Relaxed structures: BaCaMg2In2

In BaCaMg2In2, every Ca atom was replaced by Na or Sc. Each began in the structure of BaCaMg2In2, and the atoms and the lattice relaxed within its symmetry.

BaCaMg2In2 (P-3m1), relaxed in PBEsol (our DFT code):
{"group": "P-3m1", "cell": {"a": 5.06, "c": 8.145}, "sites": [["Ba", "1a", 0, 0, 0], ["Ca", "1b", 0, 0, 0.5], ["In", "2d", "1/3", "2/3", 0.7095], ["Mg", "2d", "1/3", "2/3", 0.3077]]}

BaCaMg2In2 (P-3m1), relaxed in optB86b-vdW (VASP):
{"group": "P-3m1", "cell": {"a": 5.076, "c": 8.183}, "sites": [["Ba", "1a", 0, 0, 0], ["Ca", "1b", 0, 0, 0.5], ["In", "2d", "1/3", "2/3", 0.7105], ["Mg", "2d", "1/3", "2/3", 0.307]]}

BaCaMg2In2 (P-3m1), relaxed in r2SCAN-L (VASP):
{"group": "P-3m1", "cell": {"a": 5.079, "c": 8.298}, "sites": [["Ba", "1a", 0, 0, 0], ["Ca", "1b", 0, 0, 0.5], ["In", "2d", "1/3", "2/3", 0.7086], ["Mg", "2d", "1/3", "2/3", 0.3108]]}

BaCaMg2In2 (P-3m1), relaxed in LAK (VASP):
{"group": "P-3m1", "cell": {"a": 5.174, "c": 8.421}, "sites": [["Ba", "1a", 0, 0, 0], ["Ca", "1b", 0, 0, 0.5], ["In", "2d", "1/3", "2/3", 0.7083], ["Mg", "2d", "1/3", "2/3", 0.3168]]}

BaCaMg2In2 (P-3m1), relaxed in HSE06 (our DFT code):
{"group": "P-3m1", "cell": {"a": 5.141, "c": 8.229}, "sites": [["Ba", "1a", 0, 0, 0], ["Ca", "1b", 0, 0, 0.5], ["In", "2d", "1/3", "2/3", 0.7105], ["Mg", "2d", "1/3", "2/3", 0.3047]]}

BaCaMg2In2 (P-3m1), relaxed in vdW-DF-cx (SIESTA):
{"group": "P-3m1", "cell": {"a": 5.099, "c": 8.12}, "sites": [["Ba", "1a", 0, 0, 0], ["Ca", "1b", 0, 0, 0.5], ["In", "2d", "1/3", "2/3", 0.7129], ["Mg", "2d", "1/3", "2/3", 0.306]]}

BaNaMg2In2 (P-3m1), relaxed in PBEsol (our DFT code):
{"group": "P-3m1", "cell": {"a": 5.057, "c": 8.008}, "sites": [["Ba", "1a", 0, 0, 0], ["In", "2d", "1/3", "2/3", 0.7192], ["Mg", "2d", "1/3", "2/3", 0.3261], ["Na", "1b", 0, 0, 0.5]]}

BaNaMg2In2 (P-3m1), relaxed in LAK (VASP):
{"group": "P-3m1", "cell": {"a": 5.159, "c": 8.301}, "sites": [["Ba", "1a", 0, 0, 0], ["In", "2d", "1/3", "2/3", 0.7129], ["Mg", "2d", "1/3", "2/3", 0.3343], ["Na", "1b", 0, 0, 0.5]]}

BaNaMg2In2 (P-3m1), relaxed in HSE06 (our DFT code):
{"group": "P-3m1", "cell": {"a": 5.119, "c": 8.15}, "sites": [["Ba", "1a", 0, 0, 0], ["In", "2d", "1/3", "2/3", 0.7151], ["Mg", "2d", "1/3", "2/3", 0.3268], ["Na", "1b", 0, 0, 0.5]]}

BaNaMg2In2 (P-3m1), relaxed in vdW-DF-cx (SIESTA):
{"group": "P-3m1", "cell": {"a": 5.114, "c": 7.964}, "sites": [["Ba", "1a", 0, 0, 0], ["In", "2d", "1/3", "2/3", 0.7235], ["Mg", "2d", "1/3", "2/3", 0.3227], ["Na", "1b", 0, 0, 0.5]]}

BaScMg2In2 (P-3m1), relaxed in PBEsol (our DFT code):
{"group": "P-3m1", "cell": {"a": 4.892, "c": 8.096}, "sites": [["Ba", "1a", 0, 0, 0], ["In", "2d", "1/3", "2/3", 0.699], ["Mg", "2d", "1/3", "2/3", 0.3193], ["Sc", "1b", 0, 0, 0.5]]}

BaScMg2In2 (P-3m1), relaxed in optB86b-vdW (VASP):
{"group": "P-3m1", "cell": {"a": 4.911, "c": 8.124}, "sites": [["Ba", "1a", 0, 0, 0], ["In", "2d", "1/3", "2/3", 0.701], ["Mg", "2d", "1/3", "2/3", 0.3205], ["Sc", "1b", 0, 0, 0.5]]}

BaScMg2In2 (P-3m1), relaxed in r2SCAN-L (VASP):
{"group": "P-3m1", "cell": {"a": 4.912, "c": 8.227}, "sites": [["Ba", "1a", 0, 0, 0], ["In", "2d", "1/3", "2/3", 0.702], ["Mg", "2d", "1/3", "2/3", 0.3281], ["Sc", "1b", 0, 0, 0.5]]}

BaScMg2In2 (P-3m1), relaxed in LAK (VASP):
{"group": "P-3m1", "cell": {"a": 4.991, "c": 8.336}, "sites": [["Ba", "1a", 0, 0, 0], ["In", "2d", "1/3", "2/3", 0.7027], ["Mg", "2d", "1/3", "2/3", 0.3302], ["Sc", "1b", 0, 0, 0.5]]}

BaScMg2In2 (P-3m1), relaxed in HSE06 (our DFT code):
{"group": "P-3m1", "cell": {"a": 4.936, "c": 8.257}, "sites": [["Ba", "1a", 0, 0, 0], ["In", "2d", "1/3", "2/3", 0.6973], ["Mg", "2d", "1/3", "2/3", 0.3231], ["Sc", "1b", 0, 0, 0.5]]}

BaScMg2In2 (P-3m1), relaxed in vdW-DF-cx (SIESTA):
{"group": "P-3m1", "cell": {"a": 4.938, "c": 8.066}, "sites": [["Ba", "1a", 0, 0, 0], ["In", "2d", "1/3", "2/3", 0.7031], ["Mg", "2d", "1/3", "2/3", 0.3187], ["Sc", "1b", 0, 0, 0.5]]}

BaNaMg2In2 (P-3m1), held on the lattice of BaCaMg2In2, relaxed in r2SCAN (our DFT code):
{"group": "P-3m1", "cell": {"a": 5.099, "c": 8.343}, "sites": [["Ba", "1a", 0, 0, 0], ["In", "2d", "1/3", "2/3", 0.7108], ["Mg", "2d", "1/3", "2/3", 0.3337], ["Na", "1b", 0, 0, 0.5]]}

BaNaMg2In2 (P-3m1), held on the lattice of BaCaMg2In2, relaxed in PBEsol (our DFT code):
{"group": "P-3m1", "cell": {"a": 5.06, "c": 8.145}, "sites": [["Ba", "1a", 0, 0, 0], ["In", "2d", "1/3", "2/3", 0.7173], ["Mg", "2d", "1/3", "2/3", 0.3281], ["Na", "1b", 0, 0, 0.5]]}

BaNaMg2In2 (P-3m1), held on the lattice of BaCaMg2In2, relaxed in r2SCAN-L (VASP):
{"group": "P-3m1", "cell": {"a": 5.08, "c": 8.297}, "sites": [["Ba", "1a", 0, 0, 0], ["In", "2d", "1/3", "2/3", 0.7118], ["Mg", "2d", "1/3", "2/3", 0.3296], ["Na", "1b", 0, 0, 0.5]]}

BaNaMg2In2 (P-3m1), held on the lattice of BaCaMg2In2, relaxed in LAK (VASP):
{"group": "P-3m1", "cell": {"a": 5.174, "c": 8.421}, "sites": [["Ba", "1a", 0, 0, 0], ["In", "2d", "1/3", "2/3", 0.7098], ["Mg", "2d", "1/3", "2/3", 0.3348], ["Na", "1b", 0, 0, 0.5]]}

BaNaMg2In2 (P-3m1), held on the lattice of BaCaMg2In2, relaxed in HSE06 (our DFT code):
{"group": "P-3m1", "cell": {"a": 5.142, "c": 8.226}, "sites": [["Ba", "1a", 0, 0, 0], ["In", "2d", "1/3", "2/3", 0.7141], ["Mg", "2d", "1/3", "2/3", 0.3275], ["Na", "1b", 0, 0, 0.5]]}

BaNaMg2In2 (P-3m1), held on the lattice of BaCaMg2In2, relaxed in vdW-DF-cx (SIESTA):
{"group": "P-3m1", "cell": {"a": 5.099, "c": 8.122}, "sites": [["Ba", "1a", 0, 0, 0], ["In", "2d", "1/3", "2/3", 0.7216], ["Mg", "2d", "1/3", "2/3", 0.3265], ["Na", "1b", 0, 0, 0.5]]}
